Mg2AgInS4 (Cm)

The starting structure is a calculated one, made by putting other elements into a structure from the Materials Project or the Crystallography Open Database and relaxing it with the learned potential PET-OMat.

The geometry is from r2SCAN (VASP, 450 eV cutoff) under symmetry constraints. Values from the hybrid HSE06 (VASP) and PBEsol (VASP) follow a separate relaxation.

Computing times, on virtual CPUs of a shared Intel Xeon server
Method | k-points | One run
r2SCAN (VASP) | 6×4×6 | not given
PBEsol (VASP) | 6×4×6 | not given
MS2 (GPAW) | 6×4×6 | 5.7 min on 6 CPUs
LMBJ (VASP) | 6×4×6 | not given
HSEsol (VASP) | 4×2×4 | not given
HSE06 (VASP) | 4×2×4 | not given
One run is the wall time to compute the 8-atom cell from scratch, at fixed geometry with those k-points, plus any analysis of its bands, orbitals and charges, which differs between methods. Semilocal runs correct the energies, forces and stresses of HSE06 (VASP) for a coarse k-mesh, and a single run's time leaves them out.

The formation energy's elemental references include the S8 molecule. The HSE06 k-mesh is coarse, which can put its gap about 0.05 eV off.

The crystal is monoclinic (Cm). Its primitive cell in JSON:
{"lattice_angstrom": [[0.0, 4.0626, 0.0], [-3.254, 0.0, 6.2577], [7.3909, -2.0313, 0.0148]], "species": ["Mg", "Mg", "S", "S", "S", "S", "Ag", "In"], "fractional": [[0.7704, 0.4257, 0.5408], [0.263, 0.912, 0.5261], [0.8101, 0.7977, 0.6203], [0.586, 0.2239, 0.172], [0.3304, 0.3091, 0.6608], [0.0722, 0.7209, 0.1444], [0.9997, 0.9981, 0.9995], [0.5231, 0.4851, 0.0462]]}

Method | Band gap (eV) | Formation energy (eV/atom) | Volume per atom (Å³) | Bulk modulus (GPa)
r2SCAN | 1.05 | −1.095 | 23.51 | 56
HSE06 | 1.76 | −1.026 | 23.64 | n/a
PBEsol | 0.57 | −0.904 | 23.11 | 55

In r2SCAN the gap is nearly direct; the valence edge is mainly S p and Ag d; the conduction edge is mainly In s and S s.

At 0 K, PBEsol finds no imaginary vibration at the zone centre.